Relaxed structures: RbYF4

In RbYF4, one Y atom in 4 was replaced by Ca, Zr or Lu. All runs used one cell of 24 atoms, in which the atoms and the lattice relaxed.

Zr substituting for Y in RbYF4 (R-3m), 1 in 4, spin-polarized, relaxed in PBEsol (VASP):
{"group": "R-3m", "cell": {"a": 7.922, "c": 21.811}, "sites": [["F", "6c", 0, 0, 0.0965], ["F", "6c", 0, 0, 0.3521], ["F", "18h", 0.0014, 0.5007, 0.0979], ["F", "18h", 0.0048, 0.5024, 0.645], ["Rb", "3b", 0, 0, 0.5], ["Rb", "9d", 0, 0.5, 0.5], ["Y", "9e", 0, 0.5, 0], ["Zr", "3a", 0, 0, 0]]}

Lu substituting for Y in RbYF4 (R-3m), 1 in 4, relaxed in PBEsol (VASP):
{"group": "R-3m", "cell": {"a": 7.933, "c": 21.774}, "sites": [["F", "6c", 0, 0, 0.0956], ["F", "6c", 0, 0, 0.3529], ["F", "18h", 0.0002, 0.5001, 0.9018], ["F", "18h", 0.0043, 0.5021, 0.6466], ["Lu", "3a", 0, 0, 0], ["Rb", "3b", 0, 0, 0.5], ["Rb", "9d", 0, 0.5, 0.5], ["Y", "9e", 0, 0.5, 0]]}
